Crystal record: Hf3Nb2S10 (I4/mmm)

This crystal was built from Hf3Zr2O10 (I4/mmm; itself made from HfO2 by substitution) by replacing Zr by Nb, then replacing O by S.

How was it computed?
r2SCAN: meta-GGA DFT (VASP), gave the structure
PBEsol: plane-wave DFT (VASP), relaxed for itself
MACE-MPA-0: machine-learned potential, relaxed for itself

Computing times, on virtual CPUs of a shared Intel Xeon server
Method | k-points | One run
r2SCAN (VASP) | 6×6×6 | 4 min on 6 CPUs
PBEsol (VASP) | 6×6×6 | 2.8 min on 4 CPUs
SCAN (VASP) | 6×6×6 | 4.4 min on 12 CPUs
MACE-MPA-0 | n/a | under 1 s on 1 CPU
One run is the wall time to compute the 15-atom cell from scratch, at fixed geometry with those k-points, plus any analysis of its bands, orbitals and charges, which differs between methods.

A machine-learned potential finds that this structure, once disturbed, distorts and gains at least 195 meV per atom. The formation energy's elemental references include the S8 molecule. The density of states is a broadened average over interpolated bands, and can be 20% or more from the value at the Fermi level itself.

Where are the atoms?
The crystal is tetragonal (I4/mmm). Its primitive cell in extended XYZ format, in Å:
15
Lattice="0 -4.3398 0 -4.3398 0 0 2.1699 -2.1699 -15.3348" pbc="T T T"
S 0 -2.17 -1.553
S -2.17 -4.34 -13.781
S -2.17 -4.34 -4.555
S -2.17 -4.34 -1.553
S 0 -2.17 -7.667
S 0 -2.17 -4.555
S -2.17 -4.34 -10.78
S -2.17 -4.34 -7.667
S 0 -2.17 -13.781
S 0 -2.17 -10.78
Nb 0 -4.34 -12.295
Nb -2.17 -2.17 -3.04
Hf 0 0 0
Hf 0 -4.34 -6.115
Hf -2.17 -2.17 -9.22

What does the calculation predict?
Formation energy (eV/atom): r2SCAN gives −1.113, PBEsol gives −1.015, MACE-MPA-0 gives −1.008
Volume per atom (Å³): r2SCAN gives 19.25, PBEsol gives 18.67, MACE-MPA-0 gives 19.57
Density of states within 0.4 eV of E_F (states/eV per atom): r2SCAN gives 0.65, PBEsol gives 0.68

It has no band gap in r2SCAN, and the states at the Fermi level are mainly Nb d.

What is known of its stability?
At 0 K, local-orbital PBEsol in the program CP2K finds it unstable, with imaginary vibration at the zone centre (down to 207i cm⁻¹).